Relaxed structures: CuCrS2

A uniaxial stress strained CuCrS2 along [0001]. Positive strain is tensile. The atoms and the rest of the lattice relaxed, so that the only stress is the imposed one.

CuCrS2 (R-3m), -1% uniaxial strain along [0001], spin-polarized, relaxed in PBEsol (VASP):
{"group": "R-3m", "cell": {"a": 3.484, "c": 20.084}, "sites": [["Cr", "3b", 0, 0, 0.5], ["Cu", "3a", 0, 0, 0], ["S", "6c", 0, 0, 0.105]]}

CuCrS2 (R-3m), -2% uniaxial strain along [0001], spin-polarized, relaxed in PBEsol (VASP):
{"group": "R-3m", "cell": {"a": 3.502, "c": 19.881}, "sites": [["Cr", "3b", 0, 0, 0.5], ["Cu", "3a", 0, 0, 0], ["S", "6c", 0, 0, 0.1055]]}

CuCrS2 (R-3m), -3% uniaxial strain along [0001], spin-polarized, relaxed in PBEsol (VASP):
{"group": "R-3m", "cell": {"a": 3.521, "c": 19.678}, "sites": [["Cr", "3a", 0, 0, 0], ["Cu", "3b", 0, 0, 0.5], ["S", "6c", 0, 0, 0.3941]]}

CuCrS2 (R-3m), -3% uniaxial strain along [0001], other dimensions held, spin-polarized, relaxed in PBEsol (VASP):
{"group": "R-3m", "cell": {"a": 3.467, "c": 19.678}, "sites": [["Cr", "3a", 0, 0, 0], ["Cu", "3b", 0, 0, 0.5], ["S", "6c", 0, 0, 0.3946]]}
